Relaxed structures: IrSbS

In IrSbS, every S atom was replaced by Se or Te. Each began in the structure of IrSbS, and the atoms and the lattice relaxed within its symmetry.

IrSbS (Pca21), relaxed in PBEsol (VASP):
{"group": "Pca2_1", "cell": {"a": 6.034, "b": 6.022, "c": 6.032}, "sites": [["Ir", "4a", 0.0128, 0.2312, 0.9987], ["S", "4a", 0.1184, 0.1256, 0.6217], ["Sb", "4a", 0.1213, 0.6338, 0.8818]]}

IrSbSe (Pca21), relaxed in PBEsol (VASP):
{"group": "Pca2_1", "cell": {"a": 6.19, "b": 6.185, "c": 6.185}, "sites": [["Ir", "4a", 0.0049, 0.242, 0.001], ["Sb", "4a", 0.1245, 0.6274, 0.8778], ["Se", "4a", 0.1215, 0.1261, 0.6235]]}

IrSbSe (Pca21), held on the lattice of IrSbS, relaxed in PBEsol (VASP):
{"group": "Pca2_1", "cell": {"a": 6.034, "b": 6.022, "c": 6.032}, "sites": [["Ir", "4a", 0.007, 0.2397, 0.0006], ["Sb", "4a", 0.1256, 0.6273, 0.8774], ["Se", "4a", 0.1213, 0.1261, 0.6242]]}
